YSc3Al3N7 (I4mm)

YSc3Al3N7 was derived from YSc3In3N7 (I4mm; itself made from ScN by substitution) by replacing In by Al.

PBE: plane-wave DFT (VASP), gave the structure
MACE-MPA-0: machine-learned potential, relaxed for itself

Computing times, on virtual CPUs of a shared server
Method | k-points | One run
PBE (VASP) | 8×8×8 | 4.6 min on 2 CPUs
MACE-MPA-0 | n/a | under 1 s on 1 CPU
One run is the wall time to compute the 14-atom cell from scratch, at fixed geometry with those k-points, plus any analysis of its bands, orbitals and charges, which differs between methods.

A machine-learned potential finds that this structure, once disturbed, distorts and gains at least 43 meV per atom.

The crystal is tetragonal (I4mm). Its primitive cell in extended XYZ format, in Å:
14
Lattice="2.2532 0 2.2532 2.2532 0 -2.2532 0 15.0944 2.2532" pbc="T T T"
N 2.253 2.198 2.253
N 2.253 4.697 0
N 2.253 6.759 2.253
N 2.253 8.646 0
N 2.253 10.534 2.253
N 2.253 12.616 0
N 2.253 14.895 2.253
Sc 2.253 14.899 0
Sc 2.253 4.675 2.253
Sc 2.253 12.646 2.253
Y 2.253 2.235 0
Al 2.253 6.721 0
Al 2.253 8.651 2.253
Al 2.253 10.584 0

Y has 6 N at 2.25 to 2.46 Å; Sc has 6 N at 2.08 to 2.48 Å; Al has 6 N at 1.88 to 2.25 Å.

At 0 K, MACE-MPA-0 finds it unstable, with imaginary vibration at the zone centre (down to 252i cm⁻¹).

Property | PBE | MACE-MPA-0
Band gap (eV) | 0.06 | n/a
Formation energy (eV/atom) | −1.455 | −1.466
Volume per atom (Å³) | 10.95 | 10.99

The PBE gap is so narrow that the bands may be crossed or inverted.